Tetragonal BaZrCu from first principles

BaZrCu was built from BaZrPt (P4/nmm) by replacing Pt by Cu.

r2SCAN: meta-GGA DFT (our DFT code), gave the structure
HSE06: hybrid DFT (our DFT code), relaxed for itself

Computing times, on virtual CPUs of a shared AMD EPYC server
Method | k-points | One run
r2SCAN (our DFT code) | 8×8×5 | 41 s on 1 CPU
mBEEF (VASP) | 8×8×5 | not given
r2SCAN+SOC (our DFT code) | 8×8×5 | 93 s on 1 CPU
HSE06 (our DFT code) | 7×7×4 | 60 s on 4 CPUs
HISS+SOC (our DFT code) | 7×7×4 | 2.9 min on 16 CPUs
One run is the wall time to compute the 6-atom cell from scratch, at fixed geometry with those k-points, plus any analysis of its bands, orbitals and charges, which differs between methods.

The plasma energy is the unscreened one, from the bands' slopes on the Fermi surface, which was sampled on a fine grid of its own, and not on the k-mesh. It is not the plasmon's energy, which is shifted by transitions between bands. Among metals that have been measured, Drude fits to optical data mostly come within 10% of such values for simple and noble metals. They are up to about 40% lower for transition metals and their compounds, and lower still for strongly correlated ones. The mean over directions is a root mean square, and can be far from the value in any one direction: here the values in the basal plane and along c differ by a factor of up to 1.5. The resistivity is only the part that phonons cause in a perfect, ordered crystal, by the Boltzmann equation with harmonic phonons and no thermal expansion. In tests, half of 74 compounds measured 1.1 to 2 times r2SCAN's value, or 1.2 to 2.1 times PBEsol's, in part from their defects. A quarter measured more, carbides often several times as much, and a few about a third less than was computed. With a mean free path under about 3 nm a real metal's resistivity begins to saturate. That is left out, and may be why PBEsol puts titanium's and vanadium's about 25% high. Vanadium's is 60% high in r2SCAN, which makes its coupling too strong. The mean over directions is the inverse of the mean conductivity, and is near a polycrystal's value. HSE06 tends to make a metal's bands too wide and its moments too large, so a GGA is often nearer to measurement.

The crystal is tetragonal (P4/nmm). Its primitive cell in POSCAR format:
BaZrCu
1.0
4.7467 0 0
0 4.7467 0
0 0 7.3646
Zr Ba Cu
2 2 2
Direct
0 0 0
0.5 0.5 0
0.5 0 0.3798
0 0.5 0.6202
0.5 0 0.8287
0 0.5 0.1713

Property | Method and value
Formation energy (eV/atom) | r2SCAN gives 0.123, HSE06 gives 0.198
Volume per atom (Å³) | r2SCAN gives 27.66, HSE06 gives 28.33
Resistivity from phonons at 300 K (mean over directions), in μΩ cm | r2SCAN gives 114
Drude plasma energy (mean over directions), in eV | r2SCAN gives 3.18

It has no band gap in r2SCAN. It has none in HSE06 or HISS+SOC either.

At 0 K, r2SCAN finds no imaginary vibration in a supercell of 108 atoms. In r2SCAN it is unstable against its elements.